Relaxed structures: RuBi4Br2

Biaxial strain was applied to RuBi4Br2 in the (110) plane. Positive strain is tensile. The atoms and the rest of the lattice relaxed, so that the only stress is the imposed one.

RuBi4Br2 (I4/m), +1% biaxial strain in the (110) plane, relaxed in r2SCAN+D3(BJ) (VASP) (doubtful: the cells may differ in a second way, such as a distortion that only some of them made, so their differences needn't come from the stated change):
{"group": "C2/m", "cell": {"a": 15.925, "b": 6.851, "c": 10.753, "beta": 131.09}, "sites": [["Bi", "4i", 0.0554, 0.5, 0.8656], ["Bi", "4i", 0.0915, 0, 0.2848], ["Bi", "4i", 0.1674, 0.5, 0.2247], ["Bi", "4i", 0.1748, 0, 0.0677], ["Br", "4i", 0.1007, 0, 0.7304], ["Br", "4i", 0.1666, 0.5, 0.5655], ["Ru", "4g", 0, 0.2088, 0]]}

RuBi4Br2 (I4/m), +1% biaxial strain in the (110) plane, relaxed in rev-vdW-DF2 (VASP) (doubtful: the cells may differ in a second way, such as a distortion that only some of them made, so their differences needn't come from the stated change):
{"group": "C2/m", "cell": {"a": 15.96, "b": 6.838, "c": 10.888, "beta": 131.8}, "sites": [["Bi", "4i", 0.0537, 0.5, 0.8637], ["Bi", "4i", 0.0959, 0, 0.2865], ["Bi", "4i", 0.1714, 0.5, 0.2261], ["Bi", "4i", 0.1763, 0, 0.0675], ["Br", "4i", 0.0975, 0, 0.7284], ["Br", "4i", 0.1605, 0.5, 0.5629], ["Ru", "4g", 0, 0.2092, 0]]}

RuBi4Br2 (I4/m), +2% biaxial strain in the (110) plane, relaxed in r2SCAN+D3(BJ) (VASP) (doubtful: the cells may differ in a second way, such as a distortion that only some of them made, so their differences needn't come from the stated change):
{"group": "C2/m", "cell": {"a": 15.856, "b": 6.919, "c": 10.594, "beta": 129.64}, "sites": [["Bi", "4i", 0.056, 0.5, 0.8631], ["Bi", "4i", 0.0878, 0, 0.2834], ["Bi", "4i", 0.1637, 0.5, 0.2207], ["Bi", "4i", 0.1724, 0, 0.0633], ["Br", "4i", 0.1028, 0, 0.7271], ["Br", "4i", 0.1736, 0.5, 0.5707], ["Ru", "4g", 0, 0.2085, 0]]}

RuBi4Br2 (I4/m), +2% biaxial strain in the (110) plane, relaxed in rev-vdW-DF2 (VASP) (doubtful: the cells may differ in a second way, such as a distortion that only some of them made, so their differences needn't come from the stated change):
{"group": "C2/m", "cell": {"a": 15.887, "b": 6.905, "c": 10.646, "beta": 129.93}, "sites": [["Bi", "4i", 0.0551, 0.5, 0.8608], ["Bi", "4i", 0.0905, 0, 0.2856], ["Bi", "4i", 0.1659, 0.5, 0.2219], ["Bi", "4i", 0.1734, 0, 0.0631], ["Br", "4i", 0.1017, 0, 0.7253], ["Br", "4i", 0.1696, 0.5, 0.5684], ["Ru", "4g", 0, 0.2087, 0]]}

RuBi4Br2 (I4/m), +3% biaxial strain in the (110) plane, relaxed in r2SCAN+D3(BJ) (VASP) (doubtful: the cells may differ in a second way, such as a distortion that only some of them made, so their differences needn't come from the stated change):
{"group": "C2/m", "cell": {"a": 15.818, "b": 6.987, "c": 10.496, "beta": 128.52}, "sites": [["Bi", "4i", 0.0567, 0.5, 0.8618], ["Bi", "4i", 0.085, 0, 0.2821], ["Bi", "4i", 0.1608, 0.5, 0.2179], ["Bi", "4i", 0.1706, 0, 0.0606], ["Br", "4i", 0.1056, 0, 0.7266], ["Br", "4i", 0.1786, 0.5, 0.575], ["Ru", "4g", 0, 0.2082, 0]]}

RuBi4Br2 (I4/m), +3% biaxial strain in the (110) plane, relaxed in rev-vdW-DF2 (VASP) (doubtful: the cells may differ in a second way, such as a distortion that only some of them made, so their differences needn't come from the stated change):
{"group": "C2/m", "cell": {"a": 15.835, "b": 6.973, "c": 10.477, "beta": 128.4}, "sites": [["Bi", "4i", 0.0561, 0.5, 0.8586], ["Bi", "4i", 0.0862, 0, 0.2844], ["Bi", "4i", 0.1619, 0.5, 0.2185], ["Bi", "4i", 0.1709, 0, 0.059], ["Br", "4i", 0.1046, 0, 0.7226], ["Br", "4i", 0.1769, 0.5, 0.5736], ["Ru", "4g", 0, 0.2085, 0]]}

RuBi4Br2 (I4/m), +3% biaxial strain in the (110) plane, other dimensions held, relaxed in r2SCAN+D3(BJ) (VASP):
{"group": "C2/m", "cell": {"a": 16.116, "b": 6.987, "c": 11.568, "beta": 134.15}, "sites": [["Bi", "4i", 0.055, 0.5, 0.2281], ["Bi", "4i", 0.0949, 0, 0.9118], ["Bi", "4i", 0.1743, 0.5, 0.1146], ["Bi", "4i", 0.1808, 0, 0.2721], ["Br", "4i", 0.1047, 0, 0.4471], ["Br", "4i", 0.1555, 0.5, 0.766], ["Ru", "4g", 0, 0.208, 0]]}

RuBi4Br2 (I4/m), +3% biaxial strain in the (110) plane, other dimensions held, relaxed in rev-vdW-DF2 (VASP):
{"group": "C2/m", "cell": {"a": 16.119, "b": 6.973, "c": 11.57, "beta": 134.15}, "sites": [["Bi", "4i", 0.0524, 0.5, 0.228], ["Bi", "4i", 0.0981, 0, 0.9152], ["Bi", "4i", 0.1768, 0.5, 0.1196], ["Bi", "4i", 0.1806, 0, 0.2751], ["Br", "4i", 0.1009, 0, 0.4468], ["Br", "4i", 0.1522, 0.5, 0.759], ["Ru", "4g", 0, 0.2084, 0]]}
